Relaxed structures: Mg4YSc3Ir2

Biaxial strain was applied to Mg4YSc3Ir2 in the (010) plane. Positive strain is tensile. Indices refer to the conventional cell of the ordered crystal (Amm2). On the tetragonal axes of the simpler crystal in which Y and Sc aren't told apart, (010) is of the type {110}. The atoms and the rest of the lattice relaxed, so that the only stress is the imposed one.

Mg4YSc3Ir2 (Amm2), relaxed in r2SCAN (our DFT code) (doubtful: two programs disagree under PBEsol):
{"group": "Amm2", "cell": {"a": 4.496, "b": 4.503, "c": 21.323}, "sites": [["Ir", "2a", 0, 0, 0.9948], ["Ir", "2b", 0.5, 0, 0.4951], ["Mg", "2a", 0, 0, 0.2012], ["Mg", "2a", 0, 0, 0.8064], ["Mg", "2b", 0.5, 0, 0.3043], ["Mg", "2b", 0.5, 0, 0.7006], ["Sc", "2a", 0, 0, 0.4197], ["Sc", "2a", 0, 0, 0.573], ["Sc", "2b", 0.5, 0, 0.9212], ["Y", "2b", 0.5, 0, 0.0837]]}

Mg4YSc3Ir2 (Amm2), relaxed in PBEsol (our DFT code) (doubtful: two programs disagree under PBEsol):
{"group": "Amm2", "cell": {"a": 4.452, "b": 4.458, "c": 21.26}, "sites": [["Ir", "2a", 0, 0, 0.9949], ["Ir", "2b", 0.5, 0, 0.4954], ["Mg", "2a", 0, 0, 0.2003], ["Mg", "2a", 0, 0, 0.8071], ["Mg", "2b", 0.5, 0, 0.305], ["Mg", "2b", 0.5, 0, 0.6997], ["Sc", "2a", 0, 0, 0.4199], ["Sc", "2a", 0, 0, 0.5731], ["Sc", "2b", 0.5, 0, 0.9212], ["Y", "2b", 0.5, 0, 0.0835]]}

Mg4YSc3Ir2 (Amm2), relaxed in AM05 (VASP):
{"group": "Amm2", "cell": {"a": 4.454, "b": 4.459, "c": 21.266}, "sites": [["Ir", "2a", 0, 0, 0.9951], ["Ir", "2b", 0.5, 0, 0.4954], ["Mg", "2a", 0, 0, 0.2003], ["Mg", "2a", 0, 0, 0.8069], ["Mg", "2b", 0.5, 0, 0.305], ["Mg", "2b", 0.5, 0, 0.6998], ["Sc", "2a", 0, 0, 0.4199], ["Sc", "2a", 0, 0, 0.5734], ["Sc", "2b", 0.5, 0, 0.9212], ["Y", "2b", 0.5, 0, 0.0831]]}

Mg4YSc3Ir2 (Amm2), relaxed in r2SCAN+SOC (our DFT code):
{"group": "Amm2", "cell": {"a": 4.482, "b": 4.488, "c": 21.489}, "sites": [["Ir", "2a", 0, 0, 0.9949], ["Ir", "2b", 0.5, 0, 0.4952], ["Mg", "2a", 0, 0, 0.2008], ["Mg", "2a", 0, 0, 0.8065], ["Mg", "2b", 0.5, 0, 0.3044], ["Mg", "2b", 0.5, 0, 0.7004], ["Sc", "2a", 0, 0, 0.42], ["Sc", "2a", 0, 0, 0.5728], ["Sc", "2b", 0.5, 0, 0.9214], ["Y", "2b", 0.5, 0, 0.0835]]}

Mg4YSc3Ir2 (Amm2), relaxed in MS-B86bl (VASP):
{"group": "Amm2", "cell": {"a": 4.584, "b": 4.575, "c": 21.041}, "sites": [["Ir", "2a", 0, 0, 0.0052], ["Ir", "2b", 0.5, 0, 0.5047], ["Mg", "2a", 0, 0, 0.193], ["Mg", "2a", 0, 0, 0.799], ["Mg", "2b", 0.5, 0, 0.2996], ["Mg", "2b", 0.5, 0, 0.6952], ["Sc", "2a", 0, 0, 0.4274], ["Sc", "2a", 0, 0, 0.5803], ["Sc", "2b", 0.5, 0, 0.078], ["Y", "2b", 0.5, 0, 0.9176]]}

Mg4YSc3Ir2 (Amm2), relaxed in HSE06 (our DFT code):
{"group": "Amm2", "cell": {"a": 4.466, "b": 4.47, "c": 21.687}, "sites": [["Ir", "2a", 0, 0, 0.9951], ["Ir", "2b", 0.5, 0, 0.4953], ["Mg", "2a", 0, 0, 0.2004], ["Mg", "2a", 0, 0, 0.8065], ["Mg", "2b", 0.5, 0, 0.3043], ["Mg", "2b", 0.5, 0, 0.7], ["Sc", "2a", 0, 0, 0.4205], ["Sc", "2a", 0, 0, 0.5724], ["Sc", "2b", 0.5, 0, 0.9219], ["Y", "2b", 0.5, 0, 0.0834]]}

Mg4YSc3Ir2 (Amm2), relaxed in vdW-DF-cx (SIESTA):
{"group": "Amm2", "cell": {"a": 4.459, "b": 4.462, "c": 21.324}, "sites": [["Ir", "2a", 0, 0, 0.9952], ["Ir", "2b", 0.5, 0, 0.4955], ["Mg", "2a", 0, 0, 0.1996], ["Mg", "2a", 0, 0, 0.8073], ["Mg", "2b", 0.5, 0, 0.3052], ["Mg", "2b", 0.5, 0, 0.6992], ["Sc", "2a", 0, 0, 0.4202], ["Sc", "2a", 0, 0, 0.5736], ["Sc", "2b", 0.5, 0, 0.9214], ["Y", "2b", 0.5, 0, 0.0829]]}

Mg4YSc3Ir2 (Amm2), -0.75% biaxial strain in the (010) plane, relaxed in r2SCAN (our DFT code) (doubtful: two programs disagree under PBEsol):
{"group": "Amm2", "cell": {"a": 4.461, "b": 4.543, "c": 21.17}, "sites": [["Ir", "2a", 0, 0, 0.9946], ["Ir", "2b", 0.5, 0, 0.495], ["Mg", "2a", 0, 0, 0.2017], ["Mg", "2a", 0, 0, 0.8063], ["Mg", "2b", 0.5, 0, 0.3041], ["Mg", "2b", 0.5, 0, 0.7008], ["Sc", "2a", 0, 0, 0.4192], ["Sc", "2a", 0, 0, 0.5734], ["Sc", "2b", 0.5, 0, 0.9207], ["Y", "2b", 0.5, 0, 0.0841]]}

Mg4YSc3Ir2 (Amm2), -0.75% biaxial strain in the (010) plane, relaxed in PBEsol (our DFT code) (doubtful: two programs disagree under PBEsol):
{"group": "Amm2", "cell": {"a": 4.419, "b": 4.492, "c": 21.1}, "sites": [["Ir", "2a", 0, 0, 0.9948], ["Ir", "2b", 0.5, 0, 0.4953], ["Mg", "2a", 0, 0, 0.2007], ["Mg", "2a", 0, 0, 0.8069], ["Mg", "2b", 0.5, 0, 0.3048], ["Mg", "2b", 0.5, 0, 0.6999], ["Sc", "2a", 0, 0, 0.4194], ["Sc", "2a", 0, 0, 0.5736], ["Sc", "2b", 0.5, 0, 0.9208], ["Y", "2b", 0.5, 0, 0.0839]]}

Mg4YSc3Ir2 (Amm2), -0.75% biaxial strain in the (010) plane, relaxed in MS-B86bl (VASP):
{"group": "Amm2", "cell": {"a": 4.546, "b": 4.607, "c": 20.899}, "sites": [["Ir", "2a", 0, 0, 0.9946], ["Ir", "2b", 0.5, 0, 0.4953], ["Mg", "2a", 0, 0, 0.2015], ["Mg", "2a", 0, 0, 0.8069], ["Mg", "2b", 0.5, 0, 0.3047], ["Mg", "2b", 0.5, 0, 0.7006], ["Sc", "2a", 0, 0, 0.4191], ["Sc", "2a", 0, 0, 0.5731], ["Sc", "2b", 0.5, 0, 0.9214], ["Y", "2b", 0.5, 0, 0.0827]]}

Mg4YSc3Ir2 (Amm2), -0.75% biaxial strain in the (010) plane, relaxed in HSE06 (our DFT code):
{"group": "Amm2", "cell": {"a": 4.432, "b": 4.501, "c": 21.534}, "sites": [["Ir", "2a", 0, 0, 0.995], ["Ir", "2b", 0.5, 0, 0.4954], ["Mg", "2a", 0, 0, 0.2009], ["Mg", "2a", 0, 0, 0.8063], ["Mg", "2b", 0.5, 0, 0.3041], ["Mg", "2b", 0.5, 0, 0.7001], ["Sc", "2a", 0, 0, 0.42], ["Sc", "2a", 0, 0, 0.5728], ["Sc", "2b", 0.5, 0, 0.9215], ["Y", "2b", 0.5, 0, 0.0839]]}

Mg4YSc3Ir2 (Amm2), -1.5% biaxial strain in the (010) plane, relaxed in r2SCAN (our DFT code) (doubtful: two programs disagree under PBEsol):
{"group": "Amm2", "cell": {"a": 4.428, "b": 4.579, "c": 21.01}, "sites": [["Ir", "2a", 0, 0, 0.9945], ["Ir", "2b", 0.5, 0, 0.495], ["Mg", "2a", 0, 0, 0.2022], ["Mg", "2a", 0, 0, 0.8061], ["Mg", "2b", 0.5, 0, 0.304], ["Mg", "2b", 0.5, 0, 0.7009], ["Sc", "2a", 0, 0, 0.4187], ["Sc", "2a", 0, 0, 0.5739], ["Sc", "2b", 0.5, 0, 0.9203], ["Y", "2b", 0.5, 0, 0.0844]]}

Mg4YSc3Ir2 (Amm2), -1.5% biaxial strain in the (010) plane, relaxed in PBEsol (our DFT code) (doubtful: two programs disagree under PBEsol):
{"group": "Amm2", "cell": {"a": 4.385, "b": 4.529, "c": 20.941}, "sites": [["Ir", "2a", 0, 0, 0.9946], ["Ir", "2b", 0.5, 0, 0.4953], ["Mg", "2a", 0, 0, 0.2013], ["Mg", "2a", 0, 0, 0.8067], ["Mg", "2b", 0.5, 0, 0.3046], ["Mg", "2b", 0.5, 0, 0.7], ["Sc", "2a", 0, 0, 0.4189], ["Sc", "2a", 0, 0, 0.5741], ["Sc", "2b", 0.5, 0, 0.9203], ["Y", "2b", 0.5, 0, 0.0843]]}

Mg4YSc3Ir2 (Amm2), -1.5% biaxial strain in the (010) plane, relaxed in MS-B86bl (VASP):
{"group": "Amm2", "cell": {"a": 4.512, "b": 4.639, "c": 20.741}, "sites": [["Ir", "2a", 0, 0, 0.9944], ["Ir", "2b", 0.5, 0, 0.4952], ["Mg", "2a", 0, 0, 0.2021], ["Mg", "2a", 0, 0, 0.8068], ["Mg", "2b", 0.5, 0, 0.3046], ["Mg", "2b", 0.5, 0, 0.7008], ["Sc", "2a", 0, 0, 0.4187], ["Sc", "2a", 0, 0, 0.5735], ["Sc", "2b", 0.5, 0, 0.9206], ["Y", "2b", 0.5, 0, 0.0832]]}

Mg4YSc3Ir2 (Amm2), -1.5% biaxial strain in the (010) plane, relaxed in HSE06 (our DFT code):
{"group": "Amm2", "cell": {"a": 4.399, "b": 4.541, "c": 21.371}, "sites": [["Ir", "2a", 0, 0, 0.9948], ["Ir", "2b", 0.5, 0, 0.4953], ["Mg", "2a", 0, 0, 0.2016], ["Mg", "2a", 0, 0, 0.8062], ["Mg", "2b", 0.5, 0, 0.3039], ["Mg", "2b", 0.5, 0, 0.7002], ["Sc", "2a", 0, 0, 0.4193], ["Sc", "2a", 0, 0, 0.5731], ["Sc", "2b", 0.5, 0, 0.9211], ["Y", "2b", 0.5, 0, 0.0844]]}

Mg4YSc3Ir2 (Amm2), -2.25% biaxial strain in the (010) plane, relaxed in r2SCAN (our DFT code) (doubtful: two programs disagree under PBEsol):
{"group": "Amm2", "cell": {"a": 4.394, "b": 4.613, "c": 20.85}, "sites": [["Ir", "2a", 0, 0, 0.9943], ["Ir", "2b", 0.5, 0, 0.495], ["Mg", "2a", 0, 0, 0.2026], ["Mg", "2a", 0, 0, 0.806], ["Mg", "2b", 0.5, 0, 0.3039], ["Mg", "2b", 0.5, 0, 0.701], ["Sc", "2a", 0, 0, 0.4183], ["Sc", "2a", 0, 0, 0.5745], ["Sc", "2b", 0.5, 0, 0.9198], ["Y", "2b", 0.5, 0, 0.0848]]}

Mg4YSc3Ir2 (Amm2), -2.25% biaxial strain in the (010) plane, relaxed in PBEsol (our DFT code) (doubtful: two programs disagree under PBEsol):
{"group": "Amm2", "cell": {"a": 4.352, "b": 4.562, "c": 20.781}, "sites": [["Ir", "2a", 0, 0, 0.9945], ["Ir", "2b", 0.5, 0, 0.4953], ["Mg", "2a", 0, 0, 0.2017], ["Mg", "2a", 0, 0, 0.8065], ["Mg", "2b", 0.5, 0, 0.3044], ["Mg", "2b", 0.5, 0, 0.7001], ["Sc", "2a", 0, 0, 0.4184], ["Sc", "2a", 0, 0, 0.5747], ["Sc", "2b", 0.5, 0, 0.9198], ["Y", "2b", 0.5, 0, 0.0846]]}

Mg4YSc3Ir2 (Amm2), -2.25% biaxial strain in the (010) plane, relaxed in AM05 (VASP):
{"group": "Amm2", "cell": {"a": 4.354, "b": 4.562, "c": 20.784}, "sites": [["Ir", "2a", 0, 0, 0.9946], ["Ir", "2b", 0.5, 0, 0.4955], ["Mg", "2a", 0, 0, 0.2017], ["Mg", "2a", 0, 0, 0.8064], ["Mg", "2b", 0.5, 0, 0.3044], ["Mg", "2b", 0.5, 0, 0.7001], ["Sc", "2a", 0, 0, 0.4184], ["Sc", "2a", 0, 0, 0.5749], ["Sc", "2b", 0.5, 0, 0.9197], ["Y", "2b", 0.5, 0, 0.0843]]}

Mg4YSc3Ir2 (Amm2), -2.25% biaxial strain in the (010) plane, relaxed in r2SCAN+SOC (our DFT code):
{"group": "Amm2", "cell": {"a": 4.381, "b": 4.599, "c": 21.012}, "sites": [["Ir", "2a", 0, 0, 0.9945], ["Ir", "2b", 0.5, 0, 0.4951], ["Mg", "2a", 0, 0, 0.2024], ["Mg", "2a", 0, 0, 0.806], ["Mg", "2b", 0.5, 0, 0.3039], ["Mg", "2b", 0.5, 0, 0.7007], ["Sc", "2a", 0, 0, 0.4184], ["Sc", "2a", 0, 0, 0.5742], ["Sc", "2b", 0.5, 0, 0.92], ["Y", "2b", 0.5, 0, 0.0848]]}

Mg4YSc3Ir2 (Amm2), -2.25% biaxial strain in the (010) plane, relaxed in MS-B86bl (VASP):
{"group": "Amm2", "cell": {"a": 4.477, "b": 4.672, "c": 20.583}, "sites": [["Ir", "2a", 0, 0, 0.9943], ["Ir", "2b", 0.5, 0, 0.4952], ["Mg", "2a", 0, 0, 0.2025], ["Mg", "2a", 0, 0, 0.8066], ["Mg", "2b", 0.5, 0, 0.3045], ["Mg", "2b", 0.5, 0, 0.701], ["Sc", "2a", 0, 0, 0.4183], ["Sc", "2a", 0, 0, 0.5742], ["Sc", "2b", 0.5, 0, 0.92], ["Y", "2b", 0.5, 0, 0.0835]]}

Mg4YSc3Ir2 (Amm2), -2.25% biaxial strain in the (010) plane, relaxed in HSE06 (our DFT code):
{"group": "Amm2", "cell": {"a": 4.365, "b": 4.575, "c": 21.208}, "sites": [["Ir", "2a", 0, 0, 0.9947], ["Ir", "2b", 0.5, 0, 0.4953], ["Mg", "2a", 0, 0, 0.2021], ["Mg", "2a", 0, 0, 0.8061], ["Mg", "2b", 0.5, 0, 0.3037], ["Mg", "2b", 0.5, 0, 0.7003], ["Sc", "2a", 0, 0, 0.4187], ["Sc", "2a", 0, 0, 0.5736], ["Sc", "2b", 0.5, 0, 0.9206], ["Y", "2b", 0.5, 0, 0.0849]]}

Mg4YSc3Ir2 (Amm2), -2.25% biaxial strain in the (010) plane, relaxed in vdW-DF-cx (SIESTA):
{"group": "Amm2", "cell": {"a": 4.359, "b": 4.561, "c": 20.84}, "sites": [["Ir", "2a", 0, 0, 0.9947], ["Ir", "2b", 0.5, 0, 0.4955], ["Mg", "2a", 0, 0, 0.2011], ["Mg", "2a", 0, 0, 0.8067], ["Mg", "2b", 0.5, 0, 0.3046], ["Mg", "2b", 0.5, 0, 0.6998], ["Sc", "2a", 0, 0, 0.4185], ["Sc", "2a", 0, 0, 0.5751], ["Sc", "2b", 0.5, 0, 0.9198], ["Y", "2b", 0.5, 0, 0.0842]]}

Mg4YSc3Ir2 (Amm2), -2.25% biaxial strain in the (010) plane, other dimensions held, relaxed in r2SCAN (our DFT code) (doubtful: two programs disagree under PBEsol):
{"group": "Amm2", "cell": {"a": 4.394, "b": 4.503, "c": 20.85}, "sites": [["Ir", "2a", 0, 0, 0.9946], ["Ir", "2b", 0.5, 0, 0.495], ["Mg", "2a", 0, 0, 0.2024], ["Mg", "2a", 0, 0, 0.8055], ["Mg", "2b", 0.5, 0, 0.3034], ["Mg", "2b", 0.5, 0, 0.7014], ["Sc", "2a", 0, 0, 0.4177], ["Sc", "2a", 0, 0, 0.5753], ["Sc", "2b", 0.5, 0, 0.9191], ["Y", "2b", 0.5, 0, 0.0855]]}

Mg4YSc3Ir2 (Amm2), -2.25% biaxial strain in the (010) plane, other dimensions held, relaxed in PBEsol (our DFT code) (doubtful: two programs disagree under PBEsol):
{"group": "Amm2", "cell": {"a": 4.352, "b": 4.457, "c": 20.781}, "sites": [["Ir", "2a", 0, 0, 0.9948], ["Ir", "2b", 0.5, 0, 0.4952], ["Mg", "2a", 0, 0, 0.2015], ["Mg", "2a", 0, 0, 0.8061], ["Mg", "2b", 0.5, 0, 0.3041], ["Mg", "2b", 0.5, 0, 0.7005], ["Sc", "2a", 0, 0, 0.4179], ["Sc", "2a", 0, 0, 0.5754], ["Sc", "2b", 0.5, 0, 0.9191], ["Y", "2b", 0.5, 0, 0.0854]]}

Mg4YSc3Ir2 (Amm2), -2.25% biaxial strain in the (010) plane, other dimensions held, relaxed in MS-B86bl (VASP):
{"group": "Amm2", "cell": {"a": 4.477, "b": 4.574, "c": 20.583}, "sites": [["Ir", "2a", 0, 0, 0.9946], ["Ir", "2b", 0.5, 0, 0.4952], ["Mg", "2a", 0, 0, 0.2024], ["Mg", "2a", 0, 0, 0.8061], ["Mg", "2b", 0.5, 0, 0.304], ["Mg", "2b", 0.5, 0, 0.7014], ["Sc", "2a", 0, 0, 0.4178], ["Sc", "2a", 0, 0, 0.5749], ["Sc", "2b", 0.5, 0, 0.9191], ["Y", "2b", 0.5, 0, 0.0845]]}

Mg4YSc3Ir2 (Amm2), -2.25% biaxial strain in the (010) plane, other dimensions held, relaxed in HSE06 (our DFT code):
{"group": "Amm2", "cell": {"a": 4.365, "b": 4.469, "c": 21.208}, "sites": [["Ir", "2a", 0, 0, 0.9949], ["Ir", "2b", 0.5, 0, 0.4954], ["Mg", "2a", 0, 0, 0.2017], ["Mg", "2a", 0, 0, 0.8057], ["Mg", "2b", 0.5, 0, 0.3035], ["Mg", "2b", 0.5, 0, 0.7006], ["Sc", "2a", 0, 0, 0.4186], ["Sc", "2a", 0, 0, 0.5744], ["Sc", "2b", 0.5, 0, 0.9201], ["Y", "2b", 0.5, 0, 0.0853]]}
